Relaxed structures: MoTe2

In MoTe2, a fraction x of the Mo atoms was replaced by W. Every composition used one cell of 12 atoms with 4 of these sites, and the atoms and the lattice relaxed.

MoTe2 (P-6m2), relaxed in vdW-DF3-opt2 (Quantum ESPRESSO):
{"group": "P-6m2", "cell": {"a": 3.528, "c": 7.773}, "sites": [["Mo", "1a", 0, 0, 0], ["Te", "2h", "1/3", "2/3", 0.233]]}

MoTe2 (P-6m2), relaxed in rev-vdW-DF2 (CP2K):
{"group": "P-6m2", "cell": {"a": 3.597, "c": 7.811}, "sites": [["Mo", "1a", 0, 0, 0], ["Te", "2h", "1/3", "2/3", 0.2332]]}

Mo3WTe8 (P-6m2), relaxed in r2SCAN+rVV10 (our DFT code):
{"group": "P-6m2", "cell": {"a": 7.075, "c": 7.832}, "sites": [["Mo", "3j", 0.5003, 0.0006, 0], ["Te", "2i", "2/3", "1/3", 0.2297], ["Te", "6n", 0.1668, 0.3336, 0.2293], ["W", "1a", 0, 0, 0]]}

Mo3WTe8 (P-6m2), relaxed in rVV10 (our DFT code):
{"group": "P-6m2", "cell": {"a": 7.184, "c": 7.751}, "sites": [["Mo", "3j", 0.5003, 0.0007, 0], ["Te", "2i", "2/3", "1/3", 0.2361], ["Te", "6n", 0.1668, 0.3337, 0.2358], ["W", "1a", 0, 0, 0]]}

Mo3WTe8 (P-6m2), relaxed in rev-vdW-DF2 (CP2K):
{"group": "P-6m2", "cell": {"a": 7.19, "c": 7.804}, "sites": [["Mo", "3j", 0.5, 0.0001, 0], ["Te", "2i", "2/3", "1/3", 0.2335], ["Te", "6n", 0.1666, 0.3332, 0.2331], ["W", "1a", 0, 0, 0]]}

MoWTe4 (Pmm2), relaxed in r2SCAN+rVV10 (our DFT code):
{"group": "Pmm2", "cell": {"a": 3.537, "b": 7.834, "c": 6.127}, "sites": [["Mo", "1c", 0.5, 0, 0.5008], ["Te", "2g", 0, 0.2297, 0.6664], ["Te", "2h", 0.5, 0.2292, 0.167], ["W", "1a", 0, 0, 0.9992]]}

MoWTe4 (Pmm2), relaxed in rVV10 (our DFT code):
{"group": "Pmm2", "cell": {"a": 3.592, "b": 7.754, "c": 6.222}, "sites": [["Mo", "1c", 0.5, 0, 0.5008], ["Te", "2g", 0, 0.2362, 0.6663], ["Te", "2h", 0.5, 0.2357, 0.167], ["W", "1a", 0, 0, 0.9991]]}

MoWTe4 (Pmm2), relaxed in vdW-DF3-opt2 (Quantum ESPRESSO):
{"group": "Pmm2", "cell": {"a": 3.53, "b": 7.779, "c": 6.115}, "sites": [["Mo", "1c", 0.5, 0, 0.5006], ["Te", "2g", 0, 0.2332, 0.6662], ["Te", "2h", 0.5, 0.2331, 0.1672], ["W", "1a", 0, 0, 0.9993]]}

MoWTe4 (Pmm2), relaxed in rev-vdW-DF2 (CP2K):
{"group": "Pmm2", "cell": {"a": 3.594, "b": 7.801, "c": 6.221}, "sites": [["Mo", "1c", 0.5, 0, 0.5005], ["Te", "2g", 0, 0.2335, 0.6668], ["Te", "2h", 0.5, 0.2329, 0.1665], ["W", "1a", 0, 0, 0.9996]]}

MoW3Te8 (P-6m2), relaxed in r2SCAN+rVV10 (our DFT code):
{"group": "P-6m2", "cell": {"a": 7.073, "c": 7.838}, "sites": [["Mo", "1c", "1/3", "2/3", 0], ["Te", "2g", 0, 0, 0.229], ["Te", "6n", 0.0003, 0.5002, 0.2297], ["W", "3j", 0.3344, 0.1672, 0]]}

MoW3Te8 (P-6m2), relaxed in rVV10 (our DFT code):
{"group": "P-6m2", "cell": {"a": 7.183, "c": 7.759}, "sites": [["Mo", "1c", "1/3", "2/3", 0], ["Te", "2g", 0, 0, 0.2356], ["Te", "6n", 0.0004, 0.5002, 0.2362], ["W", "3j", 0.3344, 0.1672, 0]]}

MoW3Te8 (P-6m2), relaxed in rev-vdW-DF2 (CP2K):
{"group": "P-6m2", "cell": {"a": 7.181, "c": 7.799}, "sites": [["Mo", "1c", "1/3", "2/3", 0], ["Te", "2g", 0, 0, 0.2325], ["Te", "6n", 0.5, 0.0001, 0.2334], ["W", "3j", 0.3341, 0.1671, 0]]}

WTe2 (P-6m2), relaxed in r2SCAN+rVV10 (our DFT code):
{"group": "P-6m2", "cell": {"a": 3.535, "c": 7.843}, "sites": [["Te", "2h", "1/3", "2/3", 0.2296], ["W", "1a", 0, 0, 0]]}

WTe2 (P-6m2), relaxed in rVV10 (our DFT code):
{"group": "P-6m2", "cell": {"a": 3.59, "c": 7.77}, "sites": [["Te", "2h", "1/3", "2/3", 0.236], ["W", "1a", 0, 0, 0]]}

WTe2 (P-6m2), relaxed in rev-vdW-DF2 (CP2K):
{"group": "P-6m2", "cell": {"a": 3.588, "c": 7.798}, "sites": [["Te", "2h", "1/3", "2/3", 0.2332], ["W", "1a", 0, 0, 0]]}
